Relaxed structures: NbRuCuAl

One point defect at a time was put into NbRuCuAl: Cu vacancy; Ru vacancy. The perfect cell has 32 atoms. Its lattice was held, and the atoms relaxed.

A neutral Ru vacancy in NbRuCuAl (Pmmm), 32-atom cell, relaxed in r2SCAN (VASP):
{"group": "Immm", "cell": {"a": 8.497, "b": 8.804, "c": 12.39}, "sites": [["Al", "8l", 0, 0.2483, 0.1243], ["Al", "8l", 0, 0.2498, 0.3748], ["Cu", "8k", 0.25, 0.25, 0.25], ["Cu", "8n", 0.2477, 0.2546, 0], ["Nb", "8m", 0.2361, 0.5, 0.3818], ["Nb", "8m", 0.248, 0, 0.3718], ["Ru", "2a", 0, 0, 0], ["Ru", "2c", 0, 0, 0.5], ["Ru", "2d", 0, 0.5, 0], ["Ru", "4i", 0, 0, 0.2456], ["Ru", "4j", 0, 0.5, 0.248]]}

A neutral Ru vacancy in NbRuCuAl (Pmmm), 32-atom cell, relaxed in PBEsol (VASP):
{"group": "Immm", "cell": {"a": 8.453, "b": 8.769, "c": 12.328}, "sites": [["Al", "8l", 0, 0.2483, 0.3755], ["Al", "8l", 0, 0.2507, 0.1244], ["Cu", "8k", 0.25, 0.25, 0.25], ["Cu", "8n", 0.247, 0.2548, 0.5], ["Nb", "8m", 0.2359, 0.5, 0.1182], ["Nb", "8m", 0.2479, 0, 0.1282], ["Ru", "2a", 0, 0, 0], ["Ru", "2b", 0, 0.5, 0.5], ["Ru", "2c", 0, 0, 0.5], ["Ru", "4i", 0, 0, 0.2546], ["Ru", "4j", 0, 0.5, 0.2524]]}
